Relaxed structures: CdSnO2

In CdSnO2, every Cd atom was replaced by Mg, Zn or Ge. Each began in the structure of CdSnO2, and the atoms and the lattice relaxed within its symmetry.

CdSnO2 (P21/m), unstable to distortion according to a learned potential, relaxed in rev-vdW-DF2 (VASP):
{"group": "P2_1/m", "cell": {"a": 5.108, "b": 3.551, "c": 7.788, "beta": 100.69}, "sites": [["Cd", "2e", 0.4531, 0.25, 0.6757], ["O", "2e", 0.1449, 0.75, 0.1043], ["O", "2e", 0.3003, 0.25, 0.3848], ["Sn", "2e", 0.0355, 0.75, 0.811]]}

MgSnO2 (P21/m), relaxed in rev-vdW-DF2 (VASP):
{"group": "P2_1/m", "cell": {"a": 4.987, "b": 3.559, "c": 7.494, "beta": 103.26}, "sites": [["Mg", "2e", 0.4383, 0.75, 0.3496], ["O", "2e", 0.1338, 0.75, 0.1221], ["O", "2e", 0.2908, 0.25, 0.4084], ["Sn", "2e", 0.0787, 0.75, 0.8114]]}

ZnSnO2 (P21/m), unstable to distortion according to a learned potential, relaxed in rev-vdW-DF2 (VASP):
{"group": "P2_1/m", "cell": {"a": 4.857, "b": 3.488, "c": 7.41, "beta": 101.02}, "sites": [["O", "2e", 0.1417, 0.75, 0.1216], ["O", "2e", 0.2796, 0.25, 0.4128], ["Sn", "2e", 0.0853, 0.75, 0.8053], ["Zn", "2e", 0.4628, 0.75, 0.3426]]}

GeSnO2 (P21/m), unstable to distortion according to a learned potential, relaxed in rev-vdW-DF2 (VASP):
{"group": "P2_1/m", "cell": {"a": 5.803, "b": 4.028, "c": 5.914, "beta": 108.66}, "sites": [["Ge", "2e", 0.4903, 0.75, 0.2776], ["O", "2e", 0.1281, 0.75, 0.1474], ["O", "2e", 0.4093, 0.25, 0.3688], ["Sn", "2e", 0.0013, 0.25, 0.2503]]}

MgSnO2 (P21/m), held on the lattice of CdSnO2, relaxed in rev-vdW-DF2 (VASP):
{"group": "P2_1/m", "cell": {"a": 5.109, "b": 3.55, "c": 7.79, "beta": 100.7}, "sites": [["Mg", "2e", 0.4435, 0.75, 0.3525], ["O", "2e", 0.1541, 0.75, 0.1245], ["O", "2e", 0.3024, 0.25, 0.408], ["Sn", "2e", 0.0518, 0.75, 0.8051]]}
